Relaxed structures: ZrTe

Films of ZrTe with (110) faces were cut to different thicknesses. Each has the bulk's composition, and bare surfaces. The in-plane lattice was held at the bulk's, and all atoms relaxed.

The (110) surface of ZrTe (Pnma), 5.0 Å film, relaxed in r2SCAN:
12
Lattice="8.3551 0 0 0 6.9951 0 0 0 17.7057" pbc="T T F"
Te 5.681 3.848 6.341
Zr 3.113 4.856 7.508
Te 0.558 6.53 7.5
Te 4.306 0.538 7.569
Zr 6.925 1.627 7.823
Zr 6.201 5.411 8.682
Zr 2.041 1.914 9.024
Zr 1.317 5.124 9.882
Te 3.936 4.036 10.137
Zr 5.129 1.358 10.197
Te 7.683 3.033 10.205
Te 2.561 0.351 11.365

The (110) surface of ZrTe (Pnma), 5.0 Å film, relaxed in PBEsol:
12
Lattice="8.231 0 0 0 6.9352 0 0 0 17.7057" pbc="T T F"
Te 5.637 3.825 6.388
Te 4.237 0.548 7.514
Te 0.577 6.45 7.485
Zr 3.133 4.778 7.555
Zr 6.872 1.627 7.823
Zr 6.125 5.386 8.716
Zr 1.994 1.919 8.99
Zr 1.247 5.095 9.882
Zr 4.986 1.311 10.151
Te 7.542 2.982 10.22
Te 3.883 4.016 10.192
Te 2.482 0.358 11.318

The (110) surface of ZrTe (Pnma), 6.7 Å film, relaxed in r2SCAN (doubtful: the cells may differ in a second way, such as a distortion that only some of them made, so their differences needn't come from the stated change):
16
Lattice="8.3551 0 0 0 6.9951 0 0 0 19.3683" pbc="T T F"
Te 4.968 4.03 6.154
Zr 6.725 2.215 7.406
Te 0.166 6.622 7.485
Zr 2.825 5.509 7.557
Te 4.649 0.537 8.155
Zr 5.992 4.873 8.819
Zr 2.02 1.269 9.145
Te 8.173 3.155 9.587
Te 3.388 3.84 9.781
Zr 1.186 5.726 10.223
Zr 5.569 2.122 10.549
Te 6.912 6.458 11.213
Zr 0.381 1.487 11.811
Te 3.04 0.373 11.884
Zr 4.836 4.78 11.963
Te 6.593 2.965 13.214

The (110) surface of ZrTe (Pnma), 6.7 Å film, relaxed in PBEsol (doubtful: the cells may differ in a second way, such as a distortion that only some of them made, so their differences needn't come from the stated change):
16
Lattice="8.231 0 0 0 6.9352 0 0 0 19.3683" pbc="T T F"
Te 4.963 3.977 6.243
Zr 6.703 2.152 7.476
Zr 2.789 5.431 7.54
Te 0.122 6.502 7.583
Te 4.564 0.541 8.091
Zr 5.918 4.886 8.886
Zr 1.974 1.255 9.109
Te 8.056 3.149 9.655
Te 3.334 3.786 9.713
Zr 1.184 5.68 10.26
Zr 5.471 2.049 10.483
Te 6.826 6.394 11.277
Te 3.036 0.433 11.785
Zr 0.369 1.504 11.828
Zr 4.686 4.783 11.893
Te 6.427 2.959 13.125

The (110) surface of ZrTe (Pnma), 8.3 Å film, relaxed in r2SCAN:
20
Lattice="8.3551 0 0 0 6.9951 0 0 0 21.031" pbc="T T F"
Te 5.533 3.944 6.306
Zr 2.983 4.757 7.444
Zr 6.782 1.462 7.5
Te 4.172 0.527 7.715
Te 0.552 6.453 7.753
Zr 6.175 5.648 8.777
Zr 1.907 2.174 8.898
Te 7.59 3.048 9.64
Te 3.971 3.95 9.897
Zr 5.272 1.34 10.443
Zr 1.253 4.838 10.588
Te 2.554 0.452 11.134
Te 7.291 6.545 11.391
Zr 4.618 5.671 12.133
Zr 0.351 2.15 12.254
Te 5.974 2.956 13.278
Te 2.353 4.025 13.316
Zr 8.098 4.96 13.531
Zr 3.542 1.26 13.587
Te 0.992 0.446 14.725

The (110) surface of ZrTe (Pnma), 8.3 Å film, relaxed in PBEsol:
20
Lattice="8.231 0 0 0 6.9352 0 0 0 21.031" pbc="T T F"
Te 5.428 3.882 6.395
Zr 6.718 1.488 7.543
Zr 2.911 4.745 7.515
Te 4.117 0.534 7.775
Te 0.526 6.393 7.829
Zr 6.063 5.564 8.812
Zr 1.849 2.135 8.92
Te 7.454 3.039 9.688
Te 3.902 3.89 9.919
Zr 5.191 1.35 10.477
Zr 1.237 4.817 10.554
Te 2.526 0.422 11.112
Te 7.205 6.506 11.343
Zr 4.579 5.602 12.111
Zr 0.366 2.096 12.219
Te 5.902 2.925 13.202
Te 2.312 4.002 13.256
Zr 3.517 1.277 13.516
Zr 7.941 4.956 13.488
Te 1 0.414 14.636

The (110) surface of ZrTe (Pnma), 10.0 Å film, relaxed in r2SCAN:
24
Lattice="8.3551 0 0 0 6.9951 0 0 0 22.6937" pbc="T T F"
Te 5.508 3.927 6.236
Zr 6.754 1.433 7.418
Zr 3.014 4.724 7.443
Te 4.138 0.51 7.655
Te 0.564 6.44 7.774
Zr 6.178 5.652 8.72
Zr 1.973 2.147 9.006
Te 7.63 3.043 9.507
Te 3.996 4.02 9.935
Zr 5.282 1.299 10.294
Zr 1.238 4.877 10.534
Te 2.6 0.49 11.312
Te 7.245 6.505 11.382
Zr 0.251 2.118 12.16
Zr 4.562 5.696 12.399
Te 5.849 2.975 12.758
Te 2.214 3.952 13.187
Zr 7.872 4.848 13.688
Zr 3.666 1.343 13.973
Te 0.925 0.555 14.919
Te 5.707 6.485 15.039
Zr 6.831 2.272 15.251
Zr 3.09 5.562 15.275
Te 4.337 3.069 16.457

The (110) surface of ZrTe (Pnma), 10.0 Å film, relaxed in PBEsol:
24
Lattice="8.231 0 0 0 6.9352 0 0 0 22.6937" pbc="T T F"
Te 5.422 3.88 6.367
Zr 6.678 1.462 7.495
Zr 2.919 4.705 7.522
Te 4.074 0.51 7.729
Te 0.528 6.384 7.855
Zr 6.071 5.578 8.805
Zr 1.902 2.101 9.024
Te 7.482 3.03 9.598
Te 3.923 3.941 9.953
Zr 5.184 1.292 10.366
Zr 1.223 4.881 10.501
Te 2.545 0.477 11.3
Te 7.153 6.458 11.394
Zr 0.245 2.055 12.192
Zr 4.514 5.643 12.327
Te 5.775 2.994 12.741
Te 2.216 3.905 13.096
Zr 7.796 4.834 13.669
Zr 3.627 1.358 13.889
Te 0.939 0.551 14.839
Te 5.625 6.425 14.964
Zr 6.779 2.231 15.172
Zr 3.02 5.474 15.198
Te 4.276 3.055 16.326
